Relaxed structures: GaP

Superlattices of GaP and GaAs were built with (001) interfaces. Each has n planes of P and then n of As, and n was varied. Each stands free: its atoms and lattice relaxed, so the two kinds of layer share one in-plane lattice. The two pure crystals are given unstrained, in the same structure.

GaP (F-43m), relaxed in MS2 (GPAW):
{"group": "F-43m", "cell": {"a": 5.493}, "sites": [["Ga", "4a", 0, 0, 0], ["P", "4c", 0.25, 0.25, 0.25]]}

Ga2AsP (P-4m2), 1 + 1 superlattice, relaxed in r2SCAN (our DFT code):
{"group": "P-4m2", "cell": {"a": 3.929, "c": 5.559}, "sites": [["As", "1c", 0.5, 0.5, 0.5], ["Ga", "2g", 0, 0.5, 0.2415], ["P", "1a", 0, 0, 0]]}

Ga2AsP (P-4m2), 1 + 1 superlattice, relaxed in PBEsol (our DFT code):
{"group": "P-4m2", "cell": {"a": 3.922, "c": 5.549}, "sites": [["As", "1c", 0.5, 0.5, 0.5], ["Ga", "2g", 0, 0.5, 0.2411], ["P", "1a", 0, 0, 0]]}

Ga2AsP (P-4m2), 1 + 1 superlattice, relaxed in PBEsol+D3(BJ) (GPAW):
{"group": "P-4m2", "cell": {"a": 3.915, "c": 5.537}, "sites": [["As", "1c", 0.5, 0.5, 0.5], ["Ga", "2g", 0, 0.5, 0.2417], ["P", "1a", 0, 0, 0]]}

Ga2AsP (P-4m2), 1 + 1 superlattice, relaxed in MS2 (GPAW):
{"group": "P-4m2", "cell": {"a": 3.951, "c": 5.59}, "sites": [["As", "1c", 0.5, 0.5, 0.5], ["Ga", "2g", 0, 0.5, 0.2423], ["P", "1a", 0, 0, 0]]}

Ga2AsP (P-4m2), 2 + 2 superlattice, relaxed in r2SCAN (our DFT code):
{"group": "P-4m2", "cell": {"a": 3.93, "c": 11.113}, "sites": [["As", "2g", 0, 0.5, 0.6293], ["Ga", "1b", 0.5, 0.5, 0], ["Ga", "1c", 0.5, 0.5, 0.5], ["Ga", "2e", 0, 0, 0.2413], ["P", "2g", 0, 0.5, 0.1207]]}

Ga2AsP (P-4m2), 2 + 2 superlattice, relaxed in PBEsol (our DFT code):
{"group": "P-4m2", "cell": {"a": 3.924, "c": 11.089}, "sites": [["As", "2g", 0, 0.5, 0.6295], ["Ga", "1b", 0.5, 0.5, 0], ["Ga", "1c", 0.5, 0.5, 0.5], ["Ga", "2e", 0, 0, 0.2409], ["P", "2g", 0, 0.5, 0.1205]]}

Ga2AsP (P-4m2), 2 + 2 superlattice, relaxed in PBEsol+D3(BJ) (GPAW):
{"group": "P-4m2", "cell": {"a": 3.917, "c": 11.066}, "sites": [["As", "2g", 0, 0.5, 0.6292], ["Ga", "1b", 0.5, 0.5, 0], ["Ga", "1c", 0.5, 0.5, 0.5], ["Ga", "2e", 0, 0, 0.2414], ["P", "2g", 0, 0.5, 0.1207]]}

Ga2AsP (P-4m2), 3 + 3 superlattice, relaxed in r2SCAN (our DFT code):
{"group": "P-4m2", "cell": {"a": 3.931, "c": 16.668}, "sites": [["As", "1d", 0, 0, 0.5], ["As", "2f", 0.5, 0.5, 0.3275], ["Ga", "2g", 0, 0.5, 0.2412], ["Ga", "2g", 0, 0.5, 0.5863], ["Ga", "2g", 0, 0.5, 0.9197], ["P", "1b", 0.5, 0.5, 0], ["P", "2e", 0, 0, 0.1608]]}

Ga2AsP (P-4m2), 3 + 3 superlattice, relaxed in PBEsol (our DFT code):
{"group": "P-4m2", "cell": {"a": 3.924, "c": 16.633}, "sites": [["As", "1d", 0, 0, 0.5], ["As", "2f", 0.5, 0.5, 0.3272], ["Ga", "2g", 0, 0.5, 0.2408], ["Ga", "2g", 0, 0.5, 0.5865], ["Ga", "2g", 0, 0.5, 0.9198], ["P", "1b", 0.5, 0.5, 0], ["P", "2e", 0, 0, 0.1605]]}

Ga2AsP (P-4m2), 3 + 3 superlattice, relaxed in PBEsol+D3(BJ) (GPAW):
{"group": "P-4m2", "cell": {"a": 3.917, "c": 16.599}, "sites": [["As", "1d", 0, 0, 0.5], ["As", "2f", 0.5, 0.5, 0.3276], ["Ga", "2g", 0, 0.5, 0.2413], ["Ga", "2g", 0, 0.5, 0.5863], ["Ga", "2g", 0, 0.5, 0.9196], ["P", "1b", 0.5, 0.5, 0], ["P", "2e", 0, 0, 0.1609]]}

Ga2AsP (P-4m2), 4 + 4 superlattice, relaxed in r2SCAN (our DFT code):
{"group": "P-4m2", "cell": {"a": 3.931, "c": 22.224}, "sites": [["As", "2g", 0, 0.5, 0.4353], ["As", "2g", 0, 0.5, 0.6941], ["Ga", "1a", 0, 0, 0], ["Ga", "1d", 0, 0, 0.5], ["Ga", "2e", 0, 0, 0.2412], ["Ga", "2f", 0.5, 0.5, 0.1205], ["Ga", "2f", 0.5, 0.5, 0.3705], ["P", "2g", 0, 0.5, 0.1809], ["P", "2g", 0, 0.5, 0.9397]]}

Ga2AsP (P-4m2), 4 + 4 superlattice, relaxed in PBEsol (our DFT code):
{"group": "P-4m2", "cell": {"a": 3.924, "c": 22.177}, "sites": [["As", "2g", 0, 0.5, 0.4352], ["As", "2g", 0, 0.5, 0.6944], ["Ga", "1a", 0, 0, 0], ["Ga", "1d", 0, 0, 0.5], ["Ga", "2e", 0, 0, 0.2407], ["Ga", "2f", 0.5, 0.5, 0.1203], ["Ga", "2f", 0.5, 0.5, 0.3703], ["P", "2g", 0, 0.5, 0.1806], ["P", "2g", 0, 0.5, 0.9398]]}

Ga2AsP (P-4m2), 4 + 4 superlattice, relaxed in PBEsol+D3(BJ) (GPAW):
{"group": "P-4m2", "cell": {"a": 3.917, "c": 22.131}, "sites": [["As", "2g", 0, 0.5, 0.4353], ["As", "2g", 0, 0.5, 0.694], ["Ga", "1a", 0, 0, 0], ["Ga", "1d", 0, 0, 0.5], ["Ga", "2e", 0, 0, 0.2413], ["Ga", "2f", 0.5, 0.5, 0.1206], ["Ga", "2f", 0.5, 0.5, 0.3706], ["P", "2g", 0, 0.5, 0.1809], ["P", "2g", 0, 0.5, 0.9397]]}

GaAs (F-43m), relaxed in MS2 (GPAW):
{"group": "F-43m", "cell": {"a": 5.687}, "sites": [["As", "4c", 0.25, 0.25, 0.25], ["Ga", "4a", 0, 0, 0]]}
